Relaxed structures: Ta3Nb7

In Ta3Nb7, every Ta atom was replaced by V, Cr or Mo. Each began in the structure of Ta3Nb7, and the atoms and the lattice relaxed within its symmetry.

Ta3Nb7 (C2/m), relaxed in HSE06:
{"group": "C2/m", "cell": {"a": 13.608, "b": 4.65, "c": 5.717, "beta": 98.18}, "sites": [["Nb", "2c", 0, 0, 0.5], ["Nb", "4i", 0.0997, 0.5, 0.7008], ["Nb", "4i", 0.1004, 0.5, 0.2014], ["Nb", "4i", 0.2012, 0, 0.8939], ["Ta", "2a", 0, 0, 0], ["Ta", "4i", 0.1989, 0, 0.3937]]}

V3Nb7 (C2/m), relaxed in PBEsol:
{"group": "C2/m", "cell": {"a": 13.037, "b": 4.534, "c": 5.536, "beta": 97.49}, "sites": [["Nb", "2c", 0, 0, 0.5], ["Nb", "4i", 0.1011, 0.5, 0.2031], ["Nb", "4i", 0.1033, 0.5, 0.6996], ["Nb", "4i", 0.1975, 0, 0.8976], ["V", "2a", 0, 0, 0], ["V", "4i", 0.2027, 0, 0.4029]]}

V3Nb7 (C2/m), relaxed in HSE06:
{"group": "C2/m", "cell": {"a": 12.383, "b": 4.714, "c": 5.683, "beta": 94.74}, "sites": [["Nb", "2c", 0, 0, 0.5], ["Nb", "4i", 0.1024, 0.5, 0.2061], ["Nb", "4i", 0.1043, 0.5, 0.7003], ["Nb", "4i", 0.195, 0, 0.903], ["V", "2a", 0, 0, 0], ["V", "4i", 0.2028, 0, 0.4081]]}

Cr3Nb7 (C2/m), relaxed in PBEsol:
{"group": "C2/m", "cell": {"a": 12.903, "b": 4.495, "c": 5.431, "beta": 97.01}, "sites": [["Cr", "2a", 0, 0, 0], ["Cr", "4i", 0.205, 0, 0.4065], ["Nb", "2c", 0, 0, 0.5], ["Nb", "4i", 0.0999, 0.5, 0.2011], ["Nb", "4i", 0.105, 0.5, 0.6967], ["Nb", "4i", 0.1963, 0, 0.9005]]}

Cr3Nb7 (C2/m), relaxed in HSE06:
{"group": "C2/m", "cell": {"a": 12.974, "b": 4.642, "c": 5.315, "beta": 96.15}, "sites": [["Cr", "2a", 0, 0, 0], ["Cr", "4i", 0.2055, 0, 0.4109], ["Nb", "2c", 0, 0, 0.5], ["Nb", "4i", 0.0981, 0.5, 0.197], ["Nb", "4i", 0.1086, 0.5, 0.6945], ["Nb", "4i", 0.194, 0, 0.9067]]}

Mo3Nb7 (C2/m), relaxed in PBEsol:
{"group": "C2/m", "cell": {"a": 13.296, "b": 4.567, "c": 5.56, "beta": 97.9}, "sites": [["Mo", "2a", 0, 0, 0], ["Mo", "4i", 0.203, 0, 0.4035], ["Nb", "2c", 0, 0, 0.5], ["Nb", "4i", 0.099, 0.5, 0.1991], ["Nb", "4i", 0.1024, 0.5, 0.6978], ["Nb", "4i", 0.1982, 0, 0.9015]]}

Mo3Nb7 (C2/m), relaxed in HSE06:
{"group": "C2/m", "cell": {"a": 13.301, "b": 4.688, "c": 5.486, "beta": 97.25}, "sites": [["Mo", "2a", 0, 0, 0], ["Mo", "4i", 0.2036, 0, 0.4048], ["Nb", "2c", 0, 0, 0.5], ["Nb", "4i", 0.0983, 0.5, 0.1978], ["Nb", "4i", 0.1036, 0.5, 0.697], ["Nb", "4i", 0.1971, 0, 0.9036]]}

Mo3Nb7 (C2/m), held on the lattice of Ta3Nb7, relaxed in r2SCAN:
{"group": "C2/m", "cell": {"a": 13.64, "b": 4.666, "c": 5.722, "beta": 98.31}, "sites": [["Mo", "2a", 0, 0, 0], ["Mo", "4i", 0.2039, 0, 0.4053], ["Nb", "2c", 0, 0, 0.5], ["Nb", "4i", 0.0985, 0.5, 0.1978], ["Nb", "4i", 0.103, 0.5, 0.6967], ["Nb", "4i", 0.1977, 0, 0.9029]]}

Mo3Nb7 (C2/m), held on the lattice of Ta3Nb7, relaxed in PBEsol:
{"group": "C2/m", "cell": {"a": 13.507, "b": 4.639, "c": 5.661, "beta": 98.22}, "sites": [["Mo", "2a", 0, 0, 0], ["Mo", "4i", 0.2034, 0, 0.4043], ["Nb", "2c", 0, 0, 0.5], ["Nb", "4i", 0.0988, 0.5, 0.1985], ["Nb", "4i", 0.1027, 0.5, 0.6973], ["Nb", "4i", 0.1979, 0, 0.902]]}

Mo3Nb7 (C2/m), held on the lattice of Ta3Nb7, relaxed in HSE06:
{"group": "C2/m", "cell": {"a": 13.606, "b": 4.65, "c": 5.717, "beta": 98.14}, "sites": [["Mo", "2a", 0, 0, 0], ["Mo", "4i", 0.2048, 0, 0.4065], ["Nb", "2c", 0, 0, 0.5], ["Nb", "4i", 0.0977, 0.5, 0.1967], ["Nb", "4i", 0.1038, 0.5, 0.696], ["Nb", "4i", 0.1971, 0, 0.9042]]}
